Trigonal Sn2ZrSiO6 from first principles

Sn2ZrSiO6 was modelled from Sn2HfSiO6 (R3; itself made from SnHfO3 by substitution) by replacing Hf by Zr.

Method
Our DFT code relaxed the cell in r2SCAN+rVV10, with our DFT code's soft PAW datasets, plane waves to 500 eV, Gaussian smearing of 0.1 eV. That geometry also served for the hybrid HSE06 (our DFT code). A copy was also relaxed with rVV10 (our DFT code).

Computing times, on virtual CPUs of a shared AMD EPYC server
Method | k-points | One run
r2SCAN+rVV10 (our DFT code) | 7×7×7 | 2 min on 1 CPU
rVV10 (our DFT code) | 7×7×7 | 70 s on 1 CPU
LAK (VASP) | 7×7×7 | not given
SCAN+rVV10 (VASP) | 7×7×7 | not given
DD-r2SCANH (our DFT code) | 4×4×4 | 73 s on 2 CPUs
HSE06 (our DFT code) | 7×7×7 | 2.4 min on 6 CPUs
HSE06 (VASP) | 6×6×6 | not given
One run is the wall time to compute the 10-atom cell from scratch, at fixed geometry with those k-points, plus any analysis of its bands, orbitals and charges, which differs between methods. HSE06 (VASP) takes its exact exchange from every second k-point along each axis. One run of DD-r2SCANH (our DFT code) leaves out the run for its permittivity.

Structure
{"space_group": "R3 (No. 146, hexagonal axes)", "abc_angstrom": [5.089, 5.089, 20.396], "angles": [90, 90, 120], "sites": [["O", "9b", 0.042, 0.3772, 0.0502], ["O", "9b", 0.2892, 0.2937, 0.2827], ["Si", "3a", 0, 0, 0.3329], ["Sn", "3a", 0, 0, 0.1061], ["Sn", "3a", 0, 0, 0.8946], ["Zr", "3a", 0, 0, 0.6675]]}

Zr has 6 O at 2.07 to 2.08 Å; Si has 6 O at 1.80 Å; Sn has 3 O at 2.14 to 2.15 Å.

Properties
Band gap (eV): r2SCAN+rVV10 gives 2.30, HSE06 gives 2.88, rVV10 gives 2.09
Formation energy (eV/atom): r2SCAN+rVV10 gives −2.457, rVV10 gives −2.377
Volume per atom (Å³): r2SCAN+rVV10 gives 15.25, rVV10 gives 15.72
Bulk modulus (GPa): rVV10 gives 46
Harmonic-mean electron mass (m_e): r2SCAN+rVV10 gives 0.980, HSE06 gives 0.978, rVV10 gives 0.990
Harmonic-mean hole mass (m_e): r2SCAN+rVV10 gives 0.48, HSE06 gives 0.46, rVV10 gives 0.53

In r2SCAN+rVV10 the gap is indirect; the valence edge is mainly Sn s and O p.

Stability
At 0 K, r2SCAN+rVV10 finds no imaginary vibration at the zone centre.